GaSeS (P1)

The starting structure is a calculated one from the Alexandria database (agm002129812).

Method
We optimised the atoms and lattice with plane-wave PBEsol in GPAW. For comparison we relaxed it with r2SCAN (VASP).

Computing times, on virtual CPUs of a shared Intel Xeon server
Method | k-points | One run
PBEsol (GPAW) | 6×5×4 | 53 s on 2 CPUs
r2SCAN (VASP) | 6×5×4 | not given
TASK (VASP) | 6×5×4 | not given
HSE06 (VASP) | 3×2×2 | not given
One run is the wall time to compute the 6-atom cell from scratch, at fixed geometry with those k-points, plus any analysis of its bands, orbitals and charges, which differs between methods. Semilocal runs correct the energies, forces and stresses of HSE06 (VASP) for a coarse k-mesh, and a single run's time leaves them out.

The formation energy's elemental references include the S8 molecule.

Structure
The crystal is triclinic (P1). Its primitive cell in POSCAR format:
GaSeS
1.0
3.7502 -0.1846 -0.16
1.0686 5.6151 -0.0762
0.8023 2.2709 6.3675
S Ga Se
2 2 2
Direct
0.1811 0.5802 0.0688
0.479 0.1495 0.7816
0.9893 0.9967 0.001
0.3215 0.5747 0.7446
0.8283 0.6838 0.4984
0.9267 0.1144 0.309

Properties
Property | Method and value
Formation energy (eV/atom) | PBEsol gives −0.453, r2SCAN gives −0.559
Bulk modulus (GPa) | PBEsol gives 27, r2SCAN gives 26
Shear modulus (GPa) | PBEsol gives 18, r2SCAN gives 17

The machine-learned potential MACE-MPA-0 has no result, as it relaxes the crystal to another structure.

Stability
At 0 K, PBEsol finds no imaginary vibration at the zone centre.